Relaxed structures: Sn4S3Se5

The S and Se atoms of Sn4S3Se5 were arranged in different patterns on the sites that they share. All patterns used one cell of 12 atoms with 8 of these sites, and the atoms and the lattice relaxed.

Sn4S3Se5 (Cm), Cm order with 46% unlike pairs, relaxed in PBE+D3(BJ):
{"group": "Cm", "cell": {"a": 24.665, "b": 3.779, "c": 6.532, "beta": 104.97}, "sites": [["S", "2a", 0.0626, 0.5, 0.2272], ["S", "2a", 0.1883, 0, 0.522], ["S", "2a", 0.3106, 0.5, 0.4802], ["Se", "2a", 0.0694, 0, 0.7316], ["Se", "2a", 0.1822, 0.5, 0.0212], ["Se", "2a", 0.3166, 0, 0.9819], ["Se", "2a", 0.4339, 0.5, 0.2674], ["Se", "2a", 0.4344, 0, 0.7666], ["Sn", "2a", 0.0016, 0.5, 0.4976], ["Sn", "2a", 0.0018, 0, 0.0016], ["Sn", "2a", 0.2485, 0.5, 0.7466], ["Sn", "2a", 0.2502, 0, 0.2561]]}

Sn4S3Se5 (Cm), Cm order with 54% unlike pairs, relaxed in PBE+D3(BJ):
{"group": "Cm", "cell": {"a": 24.644, "b": 3.779, "c": 6.531, "beta": 105.16}, "sites": [["S", "2a", 0.0565, 0, 0.3897], ["S", "2a", 0.3089, 0.5, 0.1414], ["S", "2a", 0.4353, 0.5, 0.6048], ["Se", "2a", 0.0634, 0.5, 0.9002], ["Se", "2a", 0.1804, 0.5, 0.3493], ["Se", "2a", 0.1808, 0, 0.8434], ["Se", "2a", 0.3165, 0, 0.6446], ["Se", "2a", 0.4275, 0, 0.0992], ["Sn", "2a", 0.2473, 0, 0.2439], ["Sn", "2a", 0.2492, 0.5, 0.7489], ["Sn", "2a", 0.4951, 0.5, 0.9981], ["Sn", "2a", 0.4961, 0, 0.4987]]}

Sn4S3Se5 (Cm), Cm order with 50% unlike pairs, relaxed in PBE+D3(BJ):
{"group": "Cm", "cell": {"a": 24.654, "b": 3.779, "c": 6.531, "beta": 105.03}, "sites": [["S", "2a", 0.0649, 0.5, 0.2309], ["S", "2a", 0.1905, 0, 0.5237], ["S", "2a", 0.4438, 0, 0.7766], ["Se", "2a", 0.0719, 0, 0.7332], ["Se", "2a", 0.1846, 0.5, 0.026], ["Se", "2a", 0.3188, 0, 0.9835], ["Se", "2a", 0.3202, 0.5, 0.492], ["Se", "2a", 0.4361, 0.5, 0.2681], ["Sn", "2a", 0.0037, 0.5, 0.5017], ["Sn", "2a", 0.0047, 0, 0.0029], ["Sn", "2a", 0.2505, 0.5, 0.7512], ["Sn", "2a", 0.2533, 0, 0.2583]]}

Sn4S3Se5 (Cm), Cm order with 33% unlike pairs, relaxed in PBE+D3(BJ):
{"group": "Cm", "cell": {"a": 24.647, "b": 3.777, "c": 6.536, "beta": 105.33}, "sites": [["S", "2a", 0.1906, 0, 0.5242], ["S", "2a", 0.191, 0.5, 0.0248], ["S", "2a", 0.3124, 0.5, 0.4802], ["Se", "2a", 0.0719, 0.5, 0.2372], ["Se", "2a", 0.0724, 0, 0.741], ["Se", "2a", 0.3193, 0, 0.9858], ["Se", "2a", 0.4362, 0, 0.7679], ["Se", "2a", 0.4367, 0.5, 0.2729], ["Sn", "2a", 0.0037, 0, 0.0041], ["Sn", "2a", 0.0052, 0.5, 0.5057], ["Sn", "2a", 0.2516, 0.5, 0.7501], ["Sn", "2a", 0.2519, 0, 0.2541]]}
